Relaxed structures: BaNi2As2

Films of BaNi2As2 with (101) faces were cut to different thicknesses. Each has the bulk's composition, and bare surfaces. Indices refer to the conventional cell of the ordered crystal (I4/mmm). The in-plane lattice was held at the bulk's, and all atoms relaxed.

The (101) surface of BaNi2As2 (I4/mmm), 3.8 Å film, relaxed in PBEsol (VASP):
5
Lattice="4.0668 0 0 -2.0334 6.1802 0 0 0 15.6714" pbc="T T F"
As 0 5.227 6.462
Ni 2.033 4.493 7.114
Ba 0 1.338 7.836
Ni 0 4.364 8.558
As 2.033 3.629 9.209

The (101) surface of BaNi2As2 (I4/mmm), 7.7 Å film, relaxed in PBEsol (VASP):
10
Lattice="4.0668 0 0 -2.0334 6.1802 0 0 0 19.5118" pbc="T T F"
As 0 4.701 6.47
Ni 2.033 4.053 7.26
Ba 0 1.163 7.497
Ni 0 4.508 8.779
As 2.033 3.645 9.498
As 2.033 0.369 10.014
Ni 2.033 5.687 10.733
Ba 0 2.851 12.015
Ni 0 6.142 12.251
As 2.033 5.493 13.042

The (101) surface of BaNi2As2 (I4/mmm), 11.5 Å film, relaxed in PBEsol (VASP):
15
Lattice="4.0668 0 0 -2.0334 6.1802 0 0 0 23.3522" pbc="T T F"
As 0 4.948 6.406
Ni 2.033 4.271 7.133
Ba 0 1.26 7.617
Ni 0 4.65 8.703
As 2.033 3.683 9.309
As 2.033 0.281 10.223
Ni 2.033 5.482 10.834
Ba 0 2.676 11.676
Ni 0 6.051 12.518
As 2.033 5.071 13.129
As 2.033 1.669 14.044
Ni 0 0.702 14.649
Ba 0 4.092 15.735
Ni 2.033 1.082 16.22
As 0 0.404 16.947
